Crystal record: ZnIrAl2 (Fm-3m)

This crystal was modelled from LiIrAl2 (Fm-3m) by replacing Li by Zn.

Structure relaxed by PBEsol in the program Quantum ESPRESSO.

Computing times, on virtual CPUs of a shared Intel Xeon server
Method | k-points | One run
PBEsol (Quantum ESPRESSO) | 11×11×11 | 80 s on 1 CPU
r2SCAN (VASP) | 11×11×11 | not given
One run is the wall time to compute the 4-atom cell from scratch, at fixed geometry with those k-points, plus any analysis of its bands, orbitals and charges, which differs between methods.

A machine-learned potential finds that this structure, once disturbed, distorts and gains at least 80 meV per atom. The Fermi velocity is from interpolated bands, which at times puts it 10 to 20% too low. The density of states is a broadened average over interpolated bands, and can be 20% or more from the value at the Fermi level itself.

The crystal is cubic, Fm-3m (No. 225), with a = 6.047 Å. Its sites are Zn 4b (0, 0, 1/2); Al 8c (1/4, 1/4, 1/4); Ir 4a (0, 0, 0).

Property | PBEsol
Formation energy (eV/atom) | −0.399
Volume per atom (Å³) | 13.82
Density of states at E_F (states/eV per atom) | 0.27
Highest phonon at Γ (cm⁻¹) | 291
Mean Fermi velocity (10⁵ m/s) | 8.7

It has no band gap in PBEsol.

At 0 K, PBEsol finds it unstable against strain.